Relaxed structures: ZrNi2Si2

In ZrNi2Si2, one Zr atom in 5 was replaced by Cr or Pd. All runs used one cell of 25 atoms, in which the atoms and the lattice relaxed.

ZrNi2Si2 (I4/mmm), relaxed in HSE03:
{"group": "I4/mmm", "cell": {"a": 3.758, "c": 9.577}, "sites": [["Ni", "4d", 0, 0.5, 0.25], ["Si", "4e", 0, 0, 0.3786], ["Zr", "2a", 0, 0, 0]]}

Cr substituting for Zr in ZrNi2Si2 (I4/mmm), 1 in 5, spin-polarized, relaxed in r2SCAN:
{"group": "I4/m", "cell": {"a": 8.333, "c": 9.691}, "sites": [["Cr", "2a", 0, 0, 0], ["Ni", "4d", 0, 0.5, 0.25], ["Ni", "16i", 0.1004, 0.7989, 0.2499], ["Si", "4e", 0, 0, 0.3804], ["Si", "16i", 0.0995, 0.2978, 0.1197], ["Zr", "8h", 0.0996, 0.3, 0.5]]}

Cr substituting for Zr in ZrNi2Si2 (I4/mmm), 1 in 5, spin-polarized, relaxed in PBEsol:
{"group": "I4/m", "cell": {"a": 8.246, "c": 9.728}, "sites": [["Cr", "2a", 0, 0, 0], ["Ni", "4d", 0, 0.5, 0.25], ["Ni", "16i", 0.1005, 0.7989, 0.251], ["Si", "4e", 0, 0, 0.3816], ["Si", "16i", 0.0987, 0.2959, 0.1186], ["Zr", "8h", 0.0987, 0.3007, 0.5]]}

Cr substituting for Zr in ZrNi2Si2 (I4/mmm), 1 in 5, spin-polarized, relaxed in HSE03:
{"group": "I4/m", "cell": {"a": 8.379, "c": 9.591}, "sites": [["Cr", "2a", 0, 0, 0], ["Ni", "4d", 0, 0.5, 0.25], ["Ni", "16i", 0.1003, 0.7993, 0.2486], ["Si", "4e", 0, 0, 0.3793], ["Si", "16i", 0.1007, 0.2996, 0.1213], ["Zr", "8h", 0.0999, 0.2997, 0.5]]}

Cr substituting for Zr in ZrNi2Si2 (I4/mmm), 1 in 5, spin-polarized, relaxed in HSE06:
{"group": "I4/m", "cell": {"a": 8.377, "c": 9.576}, "sites": [["Cr", "2a", 0, 0, 0], ["Ni", "4d", 0, 0.5, 0.25], ["Ni", "16i", 0.1002, 0.7993, 0.2484], ["Si", "4e", 0, 0, 0.3792], ["Si", "16i", 0.1009, 0.2997, 0.1215], ["Zr", "8h", 0.0997, 0.2997, 0.5]]}

Pd substituting for Zr in ZrNi2Si2 (I4/mmm), 1 in 5, relaxed in r2SCAN:
25
Lattice="-5.6239 1.8578 -4.8554 1.8766 5.579 -4.8554 5.6239 -1.8578 -4.8554" pbc="T T T"
Ni 1.842 3.716 -12.144
Ni -0.051 5.574 -12.121
Si 1.839 5.59 -10.856
Zr -0.038 3.735 -9.697
Zr 3.693 3.722 -9.697
Si -1.903 1.841 -8.533
Si 1.837 1.866 -8.518
Si 5.6 1.875 -8.531
Si -1.908 5.588 -8.523
Si 1.839 5.59 -8.537
Ni -0.044 1.882 -7.289
Ni 3.715 1.86 -7.276
Ni -1.909 3.717 -7.262
Ni -0.051 5.574 -7.273
Ni 1.86 0.009 -7.242
Ni 1.842 3.716 -7.249
Si 3.721 -0.017 -6.005
Si -3.787 3.724 -6.019
Si -0.024 3.733 -6.007
Si 3.716 3.73 -6.015
Pd -5.134 1.875 -4.841
Zr -1.893 1.851 -4.841
Zr 1.823 1.879 -4.841
Ni 1.86 0.009 -2.441
Ni -0.044 1.882 -2.393

Pd substituting for Zr in ZrNi2Si2 (I4/mmm), 1 in 5, relaxed in PBEsol:
25
Lattice="-5.5658 1.844 -4.8687 1.8569 5.5369 -4.8687 5.5658 -1.844 -4.8687" pbc="T T T"
Ni 1.83 3.685 -12.168
Ni -0.044 5.533 -12.154
Zr -0.033 3.706 -9.723
Zr 3.661 3.693 -9.723
Si -1.871 1.824 -8.565
Si 1.817 1.844 -8.554
Si 5.554 1.867 -8.564
Si -1.89 5.553 -8.557
Ni 1.846 0.009 -7.27
Ni 3.683 1.847 -7.292
Ni -0.036 1.869 -7.299
Ni -1.883 3.691 -7.285
Ni 1.83 3.685 -7.278
Ni -0.044 5.533 -7.293
Si -0.031 0.01 -6.009
Si 3.695 -0.02 -6.013
Si -3.749 3.688 -6.023
Si -0.012 3.711 -6.014
Si 3.676 3.709 -6.02
Zr -1.878 1.843 -4.854
Pd -5.223 1.86 -4.854
Zr 1.816 1.858 -4.854
Si -0.031 0.01 -3.7
Ni 1.846 0.009 -2.439
Ni -0.036 1.869 -2.41

Pd substituting for Zr in ZrNi2Si2 (I4/mmm), 1 in 5, relaxed in HSE03:
25
Lattice="-5.6202 1.8597 -4.8191 1.8776 5.5916 -4.8191 5.6202 -1.8597 -4.8191" pbc="T T T"
Ni 1.849 3.724 -12.053
Ni -0.039 5.584 -12.042
Zr -0.026 3.74 -9.624
Zr 3.706 3.732 -9.624
Si -1.902 1.847 -8.458
Si 5.604 1.868 -8.455
Si -1.897 5.608 -8.451
Si 1.839 1.872 -8.448
Ni 1.865 0.01 -7.202
Ni -0.037 1.882 -7.239
Ni 3.719 1.87 -7.216
Ni -1.901 3.729 -7.213
Ni 1.849 3.724 -7.194
Ni -0.039 5.584 -7.206
Si -0.03 0.01 -5.961
Si 3.718 -0.013 -5.971
Si -3.781 3.731 -5.981
Si -0.016 3.727 -5.974
Si 3.723 3.748 -5.978
Pd -5.274 1.888 -4.805
Zr -1.897 1.855 -4.805
Zr 1.831 1.882 -4.805
Si -0.03 0.01 -3.649
Ni 1.865 0.01 -2.408
Ni -0.037 1.882 -2.37

Pd substituting for Zr in ZrNi2Si2 (I4/mmm), 1 in 5, relaxed in HSE06:
25
Lattice="-5.6177 1.8594 -4.8101 1.877 5.5916 -4.8101 5.6177 -1.8594 -4.8101" pbc="T T T"
Ni 1.85 3.724 -12.033
Ni -0.038 5.583 -12.024
Zr -0.025 3.74 -9.606
Zr 3.706 3.732 -9.606
Si -1.904 1.847 -8.441
Si 1.838 1.874 -8.431
Si 5.603 1.864 -8.437
Si -1.893 5.609 -8.434
Ni 1.865 0.011 -7.192
Ni -0.037 1.881 -7.229
Ni 3.718 1.87 -7.203
Ni -1.899 3.729 -7.2
Ni 1.85 3.724 -7.179
Ni -0.038 5.583 -7.189
Si -0.03 0.01 -5.951
Si 3.714 -0.012 -5.962
Si -3.78 3.733 -5.971
Si -0.015 3.723 -5.965
Si 3.725 3.749 -5.968
Pd -5.286 1.89 -4.796
Zr -1.896 1.855 -4.796
Zr 1.832 1.881 -4.796
Si -0.03 0.01 -3.641
Ni 1.865 0.011 -2.4
Ni -0.037 1.881 -2.363
